Relaxed structures: GeSb2Se2Te2

Films of GeSb2Se2Te2 with (10-11) faces were cut to different thicknesses. Each has the bulk's composition, and bare surfaces. Indices refer to the conventional cell of the ordered crystal (R-3m). The in-plane lattice was held at the bulk's, and all atoms relaxed.

The (10-11) surface of GeSb2Se2Te2 (R-3m), 3.5 Å film, relaxed in r2SCAN (VASP):
7
Lattice="4.1548 0 0 -2.0774 12.8345 0 0 0 15.9889" pbc="T T F"
Te 2.077 8.476 6.163
Sb 0 6.592 6.916
Se 2.077 10.847 7.496
Ge 0 12.501 7.994
Se 0 1.32 8.493
Sb 2.077 5.575 9.073
Te 0 3.691 9.826

The (10-11) surface of GeSb2Se2Te2 (R-3m), 3.5 Å film, relaxed in PBEsol (VASP):
7
Lattice="4.1001 0 0 -2.05 12.7154 0 0 0 15.9889" pbc="T T F"
Te 2.05 8.388 6.163
Sb 0 6.494 6.928
Se 2.05 10.751 7.483
Ge 0 12.385 7.994
Se 0 1.303 8.506
Sb 2.05 5.561 9.061
Te 0 3.667 9.826

The (10-11) surface of GeSb2Se2Te2 (R-3m), 7.1 Å film, relaxed in r2SCAN (VASP):
14
Lattice="4.1548 0 0 -2.0774 12.8345 0 0 0 19.5166" pbc="T T F"
Te 2.077 8.029 6.269
Sb 0 6.113 6.417
Se 0 1.933 7.621
Ge 2.077 0.052 8.34
Sb 2.077 4.961 8.698
Se 2.077 11.025 8.84
Te 0 8.695 9.709
Te 0 3.139 9.807
Se 2.077 0.809 10.677
Sb 2.077 6.873 10.818
Ge 2.077 11.782 11.177
Se 0 9.901 11.896
Sb 0 5.721 13.1
Te 2.077 3.804 13.247

The (10-11) surface of GeSb2Se2Te2 (R-3m), 7.1 Å film, relaxed in PBEsol (VASP):
14
Lattice="4.1001 0 0 -2.05 12.7154 0 0 0 19.5166" pbc="T T F"
Te 2.05 7.823 6.528
Sb 0 5.828 6.678
Se 0 1.949 7.775
Ge 2.05 0.148 8.388
Se 2.05 10.91 8.748
Sb 2.05 4.794 8.807
Te 0 8.699 9.436
Te 0 3.025 10.081
Sb 2.05 6.93 10.71
Se 2.05 0.814 10.768
Ge 2.05 11.576 11.129
Se 0 9.775 11.742
Sb 0 5.896 12.838
Te 2.05 3.901 12.989

The (10-11) surface of GeSb2Se2Te2 (R-3m), 10.6 Å film, relaxed in r2SCAN (VASP):
21
Lattice="4.1548 0 0 -2.0774 12.8345 0 0 0 23.0443" pbc="T T F"
Te 2.077 8.851 5.82
Sb 0 7.382 7.03
Se 0 1.533 7.388
Sb 2.077 4.81 8.277
Ge 0 12.562 8.295
Se 2.077 10.852 9.104
Te 0 3.012 9.402
Te 0 8.667 9.668
Se 2.077 0.91 10.504
Sb 2.077 6.644 10.501
Ge 2.077 12.167 11.522
Sb 0 4.857 12.543
Se 0 10.59 12.54
Te 2.077 2.833 13.376
Te 2.077 8.488 13.643
Se 0 0.648 13.94
Ge 0 11.773 14.749
Sb 0 6.69 14.767
Se 2.077 9.967 15.656
Sb 2.077 4.118 16.014
Te 0 2.649 17.224

The (10-11) surface of GeSb2Se2Te2 (R-3m), 10.6 Å film, relaxed in PBEsol (VASP):
21
Lattice="4.1001 0 0 -2.05 12.7154 0 0 0 23.0443" pbc="T T F"
Te 2.05 8.663 6.002
Sb 0 7.228 7.282
Se 0 1.507 7.5
Ge 0 12.485 8.299
Sb 2.05 4.764 8.37
Se 2.05 10.725 9.123
Te 0 2.997 9.559
Te 0 8.669 9.811
Se 2.05 0.902 10.539
Sb 2.05 6.592 10.61
Ge 2.05 12.054 11.522
Sb 0 4.802 12.434
Se 0 10.491 12.505
Te 2.05 2.725 13.233
Te 2.05 8.396 13.486
Se 0 0.668 13.922
Sb 0 6.629 14.674
Ge 0 11.624 14.745
Se 2.05 9.886 15.545
Sb 2.05 4.166 15.762
Te 0 2.73 17.042
